Relaxed structures: Ga3PSb2

In Ga3PSb2, one Sb atom in 8 (site 3 of 3) was replaced by As or Te. All runs used one cell of 24 atoms, in which the atoms and the lattice relaxed.

Ga3PSb2 (Pmm2), relaxed in r2SCAN0:
{"group": "Pmm2", "cell": {"a": 4.149, "b": 12.477, "c": 5.868}, "sites": [["Ga", "1a", 0, 0, 0.9805], ["Ga", "1d", 0.5, 0.5, 0.4852], ["Ga", "2g", 0, 0.3159, 0.9835], ["Ga", "2h", 0.5, 0.1631, 0.5315], ["P", "2g", 0, 0.1593, 0.7509], ["Sb", "1b", 0, 0.5, 0.7511], ["Sb", "1c", 0.5, 0, 0.252], ["Sb", "2h", 0.5, 0.3244, 0.2497]]}

As substituting for Sb (site 3 of 3) in Ga3PSb2 (Pmm2), 1 in 8, relaxed in r2SCAN:
{"group": "Amm2", "cell": {"a": 12.45, "b": 8.296, "c": 11.723}, "sites": [["As", "2b", 0.5, 0, 0.6249], ["Ga", "2a", 0, 0, 0.0107], ["Ga", "2a", 0, 0, 0.5109], ["Ga", "4c", 0.3156, 0, 0.008], ["Ga", "4c", 0.3264, 0, 0.5114], ["Ga", "4e", 0.5, 0.2381, 0.7499], ["Ga", "8f", 0.1643, 0.2494, 0.2351], ["P", "4c", 0.1596, 0, 0.1254], ["P", "4c", 0.1635, 0, 0.6248], ["Sb", "2b", 0.5, 0, 0.1244], ["Sb", "4d", 0, 0.2497, 0.8746], ["Sb", "8f", 0.3275, 0.2497, 0.8752]]}

As substituting for Sb (site 3 of 3) in Ga3PSb2 (Pmm2), 1 in 8, relaxed in PBEsol:
{"group": "Amm2", "cell": {"a": 12.433, "b": 8.257, "c": 11.696}, "sites": [["As", "2b", 0.5, 0, 0.6243], ["Ga", "2a", 0, 0, 0.0105], ["Ga", "2a", 0, 0, 0.5116], ["Ga", "4c", 0.3152, 0, 0.0082], ["Ga", "4c", 0.3261, 0, 0.5126], ["Ga", "4e", 0.5, 0.2379, 0.7504], ["Ga", "8f", 0.164, 0.2494, 0.2347], ["P", "4c", 0.1592, 0, 0.1253], ["P", "4c", 0.1632, 0, 0.6249], ["Sb", "2b", 0.5, 0, 0.1237], ["Sb", "4d", 0, 0.2498, 0.3744], ["Sb", "8f", 0.3272, 0.2497, 0.3749]]}

As substituting for Sb (site 3 of 3) in Ga3PSb2 (Pmm2), 1 in 8, relaxed in r2SCAN0:
{"group": "Amm2", "cell": {"a": 12.389, "b": 8.243, "c": 11.678}, "sites": [["As", "2b", 0.5, 0, 0.6249], ["Ga", "2a", 0, 0, 0.0107], ["Ga", "2a", 0, 0, 0.511], ["Ga", "4c", 0.3162, 0, 0.0081], ["Ga", "4c", 0.3268, 0, 0.5115], ["Ga", "4e", 0.5, 0.2382, 0.7501], ["Ga", "8f", 0.1644, 0.2494, 0.2353], ["P", "4c", 0.1598, 0, 0.1251], ["P", "4c", 0.1637, 0, 0.6246], ["Sb", "2b", 0.5, 0, 0.1244], ["Sb", "4d", 0, 0.2498, 0.8743], ["Sb", "8f", 0.3276, 0.2498, 0.8751]]}

As substituting for Sb (site 3 of 3) in Ga3PSb2 (Pmm2), 1 in 8, relaxed in HSE06:
{"group": "Amm2", "cell": {"a": 12.475, "b": 8.301, "c": 11.752}, "sites": [["As", "2b", 0.5, 0, 0.6247], ["Ga", "2a", 0, 0, 0.0108], ["Ga", "2a", 0, 0, 0.5108], ["Ga", "4c", 0.3159, 0, 0.0081], ["Ga", "4c", 0.3265, 0, 0.5114], ["Ga", "4e", 0.5, 0.2382, 0.7501], ["Ga", "8f", 0.1643, 0.2495, 0.2353], ["P", "4c", 0.1597, 0, 0.1252], ["P", "4c", 0.1635, 0, 0.6246], ["Sb", "2b", 0.5, 0, 0.1243], ["Sb", "4d", 0, 0.2496, 0.8744], ["Sb", "8f", 0.3275, 0.2497, 0.8751]]}

Te substituting for Sb (site 3 of 3) in Ga3PSb2 (Pmm2), 1 in 8, relaxed in r2SCAN:
{"group": "Amm2", "cell": {"a": 12.732, "b": 8.373, "c": 11.733}, "sites": [["Ga", "2a", 0, 0, 0.0093], ["Ga", "2a", 0, 0, 0.5106], ["Ga", "4c", 0.307, 0, 0.507], ["Ga", "4c", 0.313, 0, 0.0095], ["Ga", "4e", 0.5, 0.2419, 0.2626], ["Ga", "8f", 0.1612, 0.2493, 0.2327], ["P", "4c", 0.1568, 0, 0.6255], ["P", "4c", 0.1581, 0, 0.1246], ["Sb", "2b", 0.5, 0, 0.1209], ["Sb", "4d", 0, 0.2494, 0.3741], ["Sb", "8f", 0.3225, 0.2486, 0.8745], ["Te", "2b", 0.5, 0, 0.6238]]}

Te substituting for Sb (site 3 of 3) in Ga3PSb2 (Pmm2), 1 in 8, relaxed in PBEsol:
{"group": "Amm2", "cell": {"a": 12.665, "b": 8.35, "c": 11.71}, "sites": [["Ga", "2a", 0, 0, 0.0095], ["Ga", "2a", 0, 0, 0.5106], ["Ga", "4c", 0.3076, 0, 0.5064], ["Ga", "4c", 0.3128, 0, 0.0099], ["Ga", "4e", 0.5, 0.2419, 0.2622], ["Ga", "8f", 0.161, 0.2492, 0.2325], ["P", "4c", 0.157, 0, 0.626], ["P", "4c", 0.1578, 0, 0.1251], ["Sb", "2b", 0.5, 0, 0.1204], ["Sb", "4d", 0, 0.2496, 0.3745], ["Sb", "8f", 0.3224, 0.2481, 0.8745], ["Te", "2b", 0.5, 0, 0.6238]]}

Te substituting for Sb (site 3 of 3) in Ga3PSb2 (Pmm2), 1 in 8, relaxed in HSE06:
{"group": "Amm2", "cell": {"a": 12.808, "b": 8.353, "c": 11.72}, "sites": [["Ga", "2a", 0, 0, 0.0106], ["Ga", "2a", 0, 0, 0.5107], ["Ga", "4c", 0.307, 0, 0.5064], ["Ga", "4c", 0.3133, 0, 0.0114], ["Ga", "4e", 0.5, 0.2419, 0.262], ["Ga", "8f", 0.1612, 0.2489, 0.2338], ["P", "4c", 0.1568, 0, 0.6253], ["P", "4c", 0.1578, 0, 0.1241], ["Sb", "2b", 0.5, 0, 0.1193], ["Sb", "4d", 0, 0.2499, 0.3738], ["Sb", "8f", 0.3231, 0.2476, 0.874], ["Te", "2b", 0.5, 0, 0.6222]]}
